Relaxed structures: NbIr

In NbIr, one Nb atom in 16 was replaced by Ca or Pd. All runs used one cell of 32 atoms, in which the atoms and the lattice relaxed.

NbIr (P4/mmm), relaxed in HISS:
{"group": "P4/mmm", "cell": {"a": 2.852, "c": 3.825}, "sites": [["Ir", "1d", 0.5, 0.5, 0.5], ["Nb", "1a", 0, 0, 0]]}

Ca substituting for Nb in NbIr (P4/mmm), 1 in 16, relaxed in r2SCAN:
{"group": "I4/mmm", "cell": {"a": 8.164, "c": 15.387}, "sites": [["Ca", "2a", 0, 0, 0], ["Ir", "16n", 0, 0.248, 0.373], ["Ir", "16n", 0, 0.2569, 0.1271], ["Nb", "2b", 0, 0, 0.5], ["Nb", "4c", 0, 0.5, 0], ["Nb", "4d", 0, 0.5, 0.25], ["Nb", "4e", 0, 0, 0.2451], ["Nb", "8f", 0.25, 0.25, 0.25], ["Nb", "8h", 0.2397, 0.2397, 0.5]]}

Ca substituting for Nb in NbIr (P4/mmm), 1 in 16, relaxed in PBEsol:
{"group": "I4/mmm", "cell": {"a": 8.097, "c": 15.352}, "sites": [["Ca", "2a", 0, 0, 0], ["Ir", "16n", 0, 0.2479, 0.3735], ["Ir", "16n", 0, 0.2566, 0.127], ["Nb", "2b", 0, 0, 0.5], ["Nb", "4c", 0, 0.5, 0], ["Nb", "4d", 0, 0.5, 0.25], ["Nb", "4e", 0, 0, 0.2453], ["Nb", "8f", 0.25, 0.25, 0.25], ["Nb", "8h", 0.2404, 0.2404, 0.5]]}

Ca substituting for Nb in NbIr (P4/mmm), 1 in 16, relaxed in r2SCAN+SOC:
{"group": "I4/mmm", "cell": {"a": 8.16, "c": 15.402}, "sites": [["Ca", "2a", 0, 0, 0], ["Ir", "16n", 0, 0.248, 0.3729], ["Ir", "16n", 0, 0.2568, 0.1272], ["Nb", "2b", 0, 0, 0.5], ["Nb", "4c", 0, 0.5, 0], ["Nb", "4d", 0, 0.5, 0.25], ["Nb", "4e", 0, 0, 0.2453], ["Nb", "8f", 0.25, 0.25, 0.25], ["Nb", "8h", 0.2396, 0.2396, 0.5]]}

Ca substituting for Nb in NbIr (P4/mmm), 1 in 16, relaxed in HISS:
{"group": "I4/mmm", "cell": {"a": 8.143, "c": 15.189}, "sites": [["Ca", "2a", 0, 0, 0], ["Ir", "16n", 0, 0.248, 0.3721], ["Ir", "16n", 0, 0.2568, 0.127], ["Nb", "2b", 0, 0, 0.5], ["Nb", "4c", 0, 0.5, 0], ["Nb", "4d", 0, 0.5, 0.25], ["Nb", "4e", 0, 0, 0.2449], ["Nb", "8f", 0.25, 0.25, 0.25], ["Nb", "8h", 0.2391, 0.2391, 0.5]]}

Ca substituting for Nb in NbIr (P4/mmm), 1 in 16, relaxed in HSE06:
{"group": "I4/mmm", "cell": {"a": 8.136, "c": 15.301}, "sites": [["Ca", "2a", 0, 0, 0], ["Ir", "16n", 0, 0.248, 0.3726], ["Ir", "16n", 0, 0.257, 0.1271], ["Nb", "2b", 0, 0, 0.5], ["Nb", "4c", 0, 0.5, 0], ["Nb", "4d", 0, 0.5, 0.25], ["Nb", "4e", 0, 0, 0.2451], ["Nb", "8f", 0.25, 0.25, 0.25], ["Nb", "8h", 0.2387, 0.2387, 0.5]]}

Pd substituting for Nb in NbIr (P4/mmm), 1 in 16, relaxed in r2SCAN:
{"group": "I4/mmm", "cell": {"a": 8.103, "c": 15.39}, "sites": [["Ir", "16n", 0, 0.2475, 0.126], ["Ir", "16n", 0, 0.2476, 0.381], ["Nb", "2b", 0, 0, 0.5], ["Nb", "4c", 0, 0.5, 0], ["Nb", "4d", 0, 0.5, 0.25], ["Nb", "4e", 0, 0, 0.2558], ["Nb", "8f", 0.25, 0.25, 0.25], ["Nb", "8h", 0.236, 0.236, 0], ["Pd", "2a", 0, 0, 0]]}

Pd substituting for Nb in NbIr (P4/mmm), 1 in 16, relaxed in PBEsol:
{"group": "I4/mmm", "cell": {"a": 8.02, "c": 15.41}, "sites": [["Ir", "16n", 0, 0.2472, 0.1257], ["Ir", "16n", 0, 0.2487, 0.3783], ["Nb", "2b", 0, 0, 0.5], ["Nb", "4c", 0, 0.5, 0], ["Nb", "4d", 0, 0.5, 0.25], ["Nb", "4e", 0, 0, 0.2551], ["Nb", "8f", 0.25, 0.25, 0.25], ["Nb", "8h", 0.2403, 0.2403, 0], ["Pd", "2a", 0, 0, 0]]}

Pd substituting for Nb in NbIr (P4/mmm), 1 in 16, relaxed in r2SCAN+SOC:
{"group": "I4/mmm", "cell": {"a": 8.091, "c": 15.426}, "sites": [["Ir", "16n", 0, 0.2472, 0.1259], ["Ir", "16n", 0, 0.248, 0.3806], ["Nb", "2b", 0, 0, 0.5], ["Nb", "4c", 0, 0.5, 0], ["Nb", "4d", 0, 0.5, 0.25], ["Nb", "4e", 0, 0, 0.2558], ["Nb", "8f", 0.25, 0.25, 0.25], ["Nb", "8h", 0.237, 0.237, 0], ["Pd", "2a", 0, 0, 0]]}

Pd substituting for Nb in NbIr (P4/mmm), 1 in 16, relaxed in HISS:
{"group": "I4/mmm", "cell": {"a": 8.068, "c": 15.237}, "sites": [["Ir", "16n", 0, 0.2469, 0.3835], ["Ir", "16n", 0, 0.2469, 0.125], ["Nb", "2b", 0, 0, 0.5], ["Nb", "4c", 0, 0.5, 0], ["Nb", "4d", 0, 0.5, 0.25], ["Nb", "4e", 0, 0, 0.2569], ["Nb", "8f", 0.25, 0.25, 0.25], ["Nb", "8h", 0.2344, 0.2344, 0], ["Pd", "2a", 0, 0, 0]]}

Pd substituting for Nb in NbIr (P4/mmm), 1 in 16, relaxed in HSE06:
{"group": "I4/mmm", "cell": {"a": 8.076, "c": 15.301}, "sites": [["Ir", "16n", 0, 0.247, 0.3824], ["Ir", "16n", 0, 0.2471, 0.1254], ["Nb", "2b", 0, 0, 0.5], ["Nb", "4c", 0, 0.5, 0], ["Nb", "4d", 0, 0.5, 0.25], ["Nb", "4e", 0, 0, 0.2566], ["Nb", "8f", 0.25, 0.25, 0.25], ["Nb", "8h", 0.235, 0.235, 0], ["Pd", "2a", 0, 0, 0]]}
